Relaxed structures: Ge7Si

A uniaxial stress strained Ge7Si along [100]. Positive strain is tensile. Indices refer to the conventional cell of the ordered crystal (Cm). On the cubic axes of the simpler crystal in which Si and Ge aren't told apart, [100] is of the type <332>. The atoms and the rest of the lattice relaxed, so that the only stress is the imposed one.

Ge7Si (Cm), relaxed in LDA (VASP):
{"group": "Cm", "cell": {"a": 13.179, "b": 3.981, "c": 6.877, "beta": 100.11}, "sites": [["Ge", "2a", 0.187, 0, 0.0609], ["Ge", "2a", 0.188, 0.5, 0.5643], ["Ge", "2a", 0.2491, 0.5, 0.2498], ["Ge", "2a", 0.2531, 0, 0.7508], ["Ge", "2a", 0.4375, 0.5, 0.3125], ["Ge", "2a", 0.4982, 0.5, 0.9946], ["Ge", "2a", 0.4994, 0, 0.5044], ["Si", "2a", 0.4376, 0, 0.8127]]}

Ge7Si (Cm), relaxed in rSCAN (VASP):
{"group": "Cm", "cell": {"a": 13.255, "b": 4.001, "c": 6.918, "beta": 100.08}, "sites": [["Ge", "2a", 0.187, 0, 0.0609], ["Ge", "2a", 0.188, 0.5, 0.5642], ["Ge", "2a", 0.2491, 0.5, 0.2498], ["Ge", "2a", 0.2531, 0, 0.7508], ["Ge", "2a", 0.4375, 0.5, 0.3126], ["Ge", "2a", 0.4982, 0.5, 0.9946], ["Ge", "2a", 0.4994, 0, 0.5045], ["Si", "2a", 0.4376, 0, 0.8126]]}

Ge7Si (Cm), +0.75% uniaxial strain along [100], relaxed in r2SCAN (VASP):
{"group": "Cm", "cell": {"a": 13.325, "b": 3.99, "c": 6.893, "beta": 100.23}, "sites": [["Ge", "2a", 0.1868, 0, 0.0609], ["Ge", "2a", 0.1877, 0.5, 0.5642], ["Ge", "2a", 0.2494, 0.5, 0.2501], ["Ge", "2a", 0.2534, 0, 0.7512], ["Ge", "2a", 0.4372, 0.5, 0.3122], ["Ge", "2a", 0.4985, 0.5, 0.9946], ["Ge", "2a", 0.4996, 0, 0.5044], ["Si", "2a", 0.4374, 0, 0.8123]]}

Ge7Si (Cm), +0.75% uniaxial strain along [100], relaxed in PBEsol (GPAW):
{"group": "Cm", "cell": {"a": 13.345, "b": 4.0, "c": 6.906, "beta": 100.25}, "sites": [["Ge", "2a", 0.1868, 0, 0.0607], ["Ge", "2a", 0.1878, 0.5, 0.5641], ["Ge", "2a", 0.2494, 0.5, 0.2499], ["Ge", "2a", 0.2533, 0, 0.751], ["Ge", "2a", 0.4372, 0.5, 0.3124], ["Ge", "2a", 0.4985, 0.5, 0.9949], ["Ge", "2a", 0.4996, 0, 0.5045], ["Si", "2a", 0.4374, 0, 0.8125]]}

Ge7Si (Cm), +0.75% uniaxial strain along [100], relaxed in LDA (VASP):
{"group": "Cm", "cell": {"a": 13.275, "b": 3.978, "c": 6.868, "beta": 100.26}, "sites": [["Ge", "2a", 0.1868, 0, 0.0607], ["Ge", "2a", 0.1878, 0.5, 0.5641], ["Ge", "2a", 0.2494, 0.5, 0.2499], ["Ge", "2a", 0.2534, 0, 0.751], ["Ge", "2a", 0.4372, 0.5, 0.3124], ["Ge", "2a", 0.4985, 0.5, 0.9948], ["Ge", "2a", 0.4996, 0, 0.5046], ["Si", "2a", 0.4374, 0, 0.8125]]}

Ge7Si (Cm), +0.75% uniaxial strain along [100], relaxed in rSCAN (VASP):
{"group": "Cm", "cell": {"a": 13.351, "b": 3.999, "c": 6.91, "beta": 100.22}, "sites": [["Ge", "2a", 0.1868, 0, 0.0607], ["Ge", "2a", 0.1878, 0.5, 0.5641], ["Ge", "2a", 0.2494, 0.5, 0.2499], ["Ge", "2a", 0.2534, 0, 0.751], ["Ge", "2a", 0.4372, 0.5, 0.3124], ["Ge", "2a", 0.4985, 0.5, 0.9948], ["Ge", "2a", 0.4996, 0, 0.5047], ["Si", "2a", 0.4374, 0, 0.8124]]}

Ge7Si (Cm), +1.5% uniaxial strain along [100], relaxed in r2SCAN (VASP):
8
Lattice="6.7113 -1.995 -0.0075 6.7134 1.9911 -0.0087 -1.2342 0.0048 6.7722" pbc="T T T"
Ge 2.43 0 0.408
Ge 9.754 -0.002 1.683
Ge 12.193 -0.002 2.098
Ge 6.087 0 3.41
Ge 8.534 0 3.808
Ge 2.477 0.003 5.084
Si 4.867 0.002 5.493
Ge 12.18 0 6.721

Ge7Si (Cm), +1.5% uniaxial strain along [100], relaxed in PBEsol (GPAW):
{"group": "Cm", "cell": {"a": 13.444, "b": 3.997, "c": 6.897, "beta": 100.41}, "sites": [["Ge", "2a", 0.1866, 0, 0.0604], ["Ge", "2a", 0.1875, 0.5, 0.5639], ["Ge", "2a", 0.2496, 0.5, 0.2501], ["Ge", "2a", 0.2535, 0, 0.7512], ["Ge", "2a", 0.437, 0.5, 0.3122], ["Ge", "2a", 0.4987, 0.5, 0.9951], ["Ge", "2a", 0.4999, 0, 0.5047], ["Si", "2a", 0.4372, 0, 0.8123]]}

Ge7Si (Cm), +1.5% uniaxial strain along [100], relaxed in LDA (VASP):
{"group": "Cm", "cell": {"a": 13.374, "b": 3.976, "c": 6.859, "beta": 100.42}, "sites": [["Ge", "2a", 0.0001, 0.5, 0.4952], ["Ge", "2a", 0.0013, 0, 0.005], ["Ge", "2a", 0.063, 0, 0.6878], ["Ge", "2a", 0.2464, 0.5, 0.2488], ["Ge", "2a", 0.2504, 0, 0.7499], ["Ge", "2a", 0.3125, 0, 0.4361], ["Ge", "2a", 0.3135, 0.5, 0.9396], ["Si", "2a", 0.0629, 0.5, 0.1877]]}

Ge7Si (Cm), +1.5% uniaxial strain along [100], relaxed in rSCAN (VASP):
{"group": "Cm", "cell": {"a": 13.451, "b": 3.996, "c": 6.902, "beta": 100.37}, "sites": [["Ge", "2a", 0.1866, 0, 0.0605], ["Ge", "2a", 0.1876, 0.5, 0.5639], ["Ge", "2a", 0.2496, 0.5, 0.2501], ["Ge", "2a", 0.2536, 0, 0.7512], ["Ge", "2a", 0.437, 0.5, 0.3123], ["Ge", "2a", 0.4987, 0.5, 0.9949], ["Ge", "2a", 0.4998, 0, 0.5049], ["Si", "2a", 0.4372, 0, 0.8123]]}

Ge7Si (Cm), +2.25% uniaxial strain along [100], relaxed in r2SCAN (VASP):
8
Lattice="6.7609 -1.9945 -0.0103 6.7629 1.9899 -0.012 -1.2462 0.0041 6.7641" pbc="T T T"
Ge 2.446 -0.001 0.404
Ge 9.828 -0.002 1.677
Ge 12.28 -0.003 2.09
Ge 6.133 0 3.404
Ge 8.593 -0.001 3.798
Ge 2.496 0.002 5.077
Si 4.898 0.001 5.483
Ge 12.269 -0.001 6.708

Ge7Si (Cm), +2.25% uniaxial strain along [100], relaxed in PBEsol (GPAW):
{"group": "Cm", "cell": {"a": 13.543, "b": 3.995, "c": 6.888, "beta": 100.6}, "sites": [["Ge", "2a", 0.0001, 0.5, 0.5049], ["Ge", "2a", 0.1863, 0, 0.0602], ["Ge", "2a", 0.1873, 0.5, 0.5638], ["Ge", "2a", 0.2499, 0.5, 0.2503], ["Ge", "2a", 0.2538, 0, 0.7514], ["Ge", "2a", 0.4367, 0.5, 0.312], ["Ge", "2a", 0.499, 0.5, 0.9952], ["Si", "2a", 0.4369, 0, 0.8121]]}

Ge7Si (Cm), +2.25% uniaxial strain along [100], relaxed in LDA (VASP):
8
Lattice="6.7355 -1.9888 -0.0144 6.7373 1.9834 -0.016 -1.2456 0.0043 6.7362" pbc="T T T"
Ge 2.435 -0.001 0.4
Ge 9.791 -0.003 1.664
Ge 12.231 -0.004 2.073
Ge 6.109 -0.001 3.387
Ge 8.557 -0.001 3.777
Ge 2.485 0.002 5.054
Si 4.875 0.001 5.457
Ge 12.219 -0.001 6.673

Ge7Si (Cm), +2.25% uniaxial strain along [100], relaxed in rSCAN (VASP):
{"group": "Cm", "cell": {"a": 13.55, "b": 3.994, "c": 6.895, "beta": 100.52}, "sites": [["Ge", "2a", 0, 0.5, 0.5051], ["Ge", "2a", 0.1864, 0, 0.0603], ["Ge", "2a", 0.1874, 0.5, 0.5637], ["Ge", "2a", 0.2498, 0.5, 0.2502], ["Ge", "2a", 0.2538, 0, 0.7514], ["Ge", "2a", 0.4368, 0.5, 0.3121], ["Ge", "2a", 0.4989, 0.5, 0.9951], ["Si", "2a", 0.437, 0, 0.8121]]}

Ge7Si (Cm), +2.25% uniaxial strain along [100], other dimensions held, relaxed in r2SCAN (VASP):
8
Lattice="6.762 -2.0033 0.0055 6.7619 1.9916 0.0022 -1.2311 0.002 6.7939" pbc="T T T"
Ge 2.447 -0.003 0.413
Ge 9.831 -0.008 1.706
Ge 12.285 -0.011 2.128
Ge 6.14 -0.005 3.433
Ge 8.602 -0.007 3.837
Ge 2.506 -0.001 5.106
Si 4.91 -0.004 5.521
Ge 12.283 -0.009 6.767

Ge7Si (Cm), +2.25% uniaxial strain along [100], other dimensions held, relaxed in PBEsol (GPAW):
8
Lattice="6.7707 -2.0045 -0.0018 6.7727 1.9999 -0.0022 -1.2388 0.0062 6.8065" pbc="T T T"
Ge 2.45 0 0.41
Ge 9.844 -0.002 1.7
Ge 12.301 -0.002 2.121
Ge 6.147 0 3.434
Ge 8.611 0.001 3.835
Ge 2.506 0.003 5.112
Si 4.912 0.003 5.526
Ge 12.295 0.001 6.77

Ge7Si (Cm), +2.25% uniaxial strain along [100], other dimensions held, relaxed in LDA (VASP):
8
Lattice="6.7344 -1.988 0.0011 6.7384 1.9905 -0.0008 -1.2302 0.0031 6.7719" pbc="T T T"
Ge 2.437 0.001 0.408
Ge 9.794 0.002 1.695
Ge 12.237 0.004 2.113
Ge 6.116 0.003 3.42
Ge 8.567 0.004 3.818
Ge 2.495 0.003 5.088
Si 4.888 0.004 5.5
Ge 12.234 0.005 6.739

Ge7Si (Cm), +2.25% uniaxial strain along [100], other dimensions held, relaxed in rSCAN (VASP):
8
Lattice="6.7744 -2.0049 -0.0018 6.7757 1.998 -0.0034 -1.24 0.0043 6.8098" pbc="T T T"
Ge 2.452 -0.001 0.41
Ge 9.848 -0.004 1.7
Ge 12.307 -0.005 2.121
Ge 6.148 -0.001 3.436
Ge 8.616 -0.002 3.836
Ge 2.507 0.001 5.115
Si 4.915 0.001 5.528
Ge 12.3 -0.003 6.771
